Relaxed structures: Rb3NiO2

In Rb3NiO2, one Ni atom in 4 was replaced by Co or Rh. All runs used one cell of 24 atoms, in which the atoms and the lattice relaxed.

Rb3NiO2 (P42/mnm), spin-polarized, relaxed in HSE06:
{"group": "P4_2/mnm", "cell": {"a": 6.3, "c": 7.392}, "sites": [["Ni", "2b", 0, 0, 0.5], ["O", "4f", 0.1983, 0.8017, 0.5], ["Rb", "2a", 0, 0, 0], ["Rb", "4d", 0, 0.5, 0.25]]}

Rb3NiO2 (P42/mnm), spin-polarized, relaxed in r2SCAN+rVV10:
{"group": "P4_2/mnm", "cell": {"a": 6.266, "c": 7.143}, "sites": [["Ni", "2b", 0, 0, 0.5], ["O", "4f", 0.1977, 0.8023, 0.5], ["Rb", "2a", 0, 0, 0], ["Rb", "4d", 0, 0.5, 0.25]]}

Co substituting for Ni in Rb3NiO2 (P42/mnm), 1 in 4, spin-polarized, relaxed in HSE06:
{"group": "Immm", "cell": {"a": 8.899, "b": 8.915, "c": 14.837}, "sites": [["Co", "2a", 0, 0, 0], ["Ni", "2c", 0, 0, 0.5], ["Ni", "4j", 0, 0.5, 0.251], ["O", "4e", 0.1969, 0, 0], ["O", "4f", 0.1986, 0, 0.5], ["O", "8l", 0, 0.3019, 0.2511], ["Rb", "2b", 0, 0.5, 0.5], ["Rb", "2d", 0, 0.5, 0], ["Rb", "4i", 0, 0, 0.2472], ["Rb", "16o", 0.2499, 0.2515, 0.1254]]}

Co substituting for Ni in Rb3NiO2 (P42/mnm), 1 in 4, spin-polarized, relaxed in PBEsol:
{"group": "Immm", "cell": {"a": 8.8, "b": 8.819, "c": 14.55}, "sites": [["Co", "2a", 0, 0, 0], ["Ni", "2c", 0, 0, 0.5], ["Ni", "4j", 0, 0.5, 0.2515], ["O", "4e", 0.1961, 0, 0], ["O", "4f", 0.1983, 0, 0.5], ["O", "8l", 0, 0.3022, 0.2516], ["Rb", "2b", 0, 0.5, 0.5], ["Rb", "2d", 0, 0.5, 0], ["Rb", "4i", 0, 0, 0.2502], ["Rb", "16o", 0.2488, 0.2515, 0.1254]]}

Co substituting for Ni in Rb3NiO2 (P42/mnm), 1 in 4, spin-polarized, relaxed in r2SCAN:
{"group": "Immm", "cell": {"a": 8.887, "b": 8.902, "c": 14.601}, "sites": [["Co", "2a", 0, 0, 0], ["Ni", "2c", 0, 0, 0.5], ["Ni", "4j", 0, 0.5, 0.251], ["O", "4e", 0.1957, 0, 0], ["O", "4f", 0.1975, 0, 0.5], ["O", "8l", 0, 0.303, 0.2512], ["Rb", "2b", 0, 0.5, 0.5], ["Rb", "2d", 0, 0.5, 0], ["Rb", "4i", 0, 0, 0.2496], ["Rb", "16o", 0.2492, 0.2507, 0.1254]]}

Co substituting for Ni in Rb3NiO2 (P42/mnm), 1 in 4, spin-polarized, relaxed in r2SCAN+rVV10:
{"group": "Immm", "cell": {"a": 8.849, "b": 8.864, "c": 14.343}, "sites": [["Co", "2a", 0, 0, 0], ["Ni", "2c", 0, 0, 0.5], ["Ni", "4j", 0, 0.5, 0.251], ["O", "4e", 0.1961, 0, 0], ["O", "4f", 0.198, 0, 0.5], ["O", "8l", 0, 0.3025, 0.2512], ["Rb", "2b", 0, 0.5, 0.5], ["Rb", "2d", 0, 0.5, 0], ["Rb", "4i", 0, 0, 0.25], ["Rb", "16o", 0.2491, 0.2506, 0.1254]]}

Rh substituting for Ni in Rb3NiO2 (P42/mnm), 1 in 4, spin-polarized, relaxed in HSE06:
{"group": "Immm", "cell": {"a": 8.9, "b": 9.006, "c": 14.904}, "sites": [["Ni", "2a", 0, 0, 0], ["Ni", "4j", 0, 0.5, 0.2515], ["O", "4g", 0, 0.1968, 0], ["O", "4h", 0, 0.2072, 0.5], ["O", "8m", 0.1983, 0.5, 0.2518], ["Rb", "2b", 0, 0.5, 0.5], ["Rb", "2d", 0, 0.5, 0], ["Rb", "4i", 0, 0, 0.2557], ["Rb", "16o", 0.2457, 0.2486, 0.1261], ["Rh", "2c", 0, 0, 0.5]]}

Rh substituting for Ni in Rb3NiO2 (P42/mnm), 1 in 4, spin-polarized, relaxed in PBEsol:
{"group": "Immm", "cell": {"a": 8.801, "b": 8.927, "c": 14.568}, "sites": [["Ni", "2a", 0, 0, 0], ["Ni", "4j", 0, 0.5, 0.2513], ["O", "4g", 0, 0.196, 0], ["O", "4h", 0, 0.2085, 0.5], ["O", "8m", 0.1979, 0.5, 0.2516], ["Rb", "2b", 0, 0.5, 0.5], ["Rb", "2d", 0, 0.5, 0], ["Rb", "4i", 0, 0, 0.2511], ["Rb", "16o", 0.2471, 0.25, 0.1258], ["Rh", "2c", 0, 0, 0.5]]}

Rh substituting for Ni in Rb3NiO2 (P42/mnm), 1 in 4, spin-polarized, relaxed in r2SCAN:
{"group": "Immm", "cell": {"a": 8.883, "b": 9.016, "c": 14.625}, "sites": [["Ni", "2a", 0, 0, 0], ["Ni", "4j", 0, 0.5, 0.2509], ["O", "4g", 0, 0.1954, 0], ["O", "4h", 0, 0.2077, 0.5], ["O", "8m", 0.1974, 0.5, 0.2514], ["Rb", "2b", 0, 0.5, 0.5], ["Rb", "2d", 0, 0.5, 0], ["Rb", "4i", 0, 0, 0.2502], ["Rb", "16o", 0.2478, 0.2497, 0.1261], ["Rh", "2c", 0, 0, 0.5]]}

Rh substituting for Ni in Rb3NiO2 (P42/mnm), 1 in 4, spin-polarized, relaxed in r2SCAN+rVV10:
{"group": "Immm", "cell": {"a": 8.845, "b": 8.976, "c": 14.357}, "sites": [["Ni", "2a", 0, 0, 0], ["Ni", "4j", 0, 0.5, 0.2509], ["O", "4g", 0, 0.1959, 0], ["O", "4h", 0, 0.2082, 0.5], ["O", "8m", 0.1978, 0.5, 0.2515], ["Rb", "2b", 0, 0.5, 0.5], ["Rb", "2d", 0, 0.5, 0], ["Rb", "4i", 0, 0, 0.2482], ["Rb", "16o", 0.2483, 0.2502, 0.1261], ["Rh", "2c", 0, 0, 0.5]]}
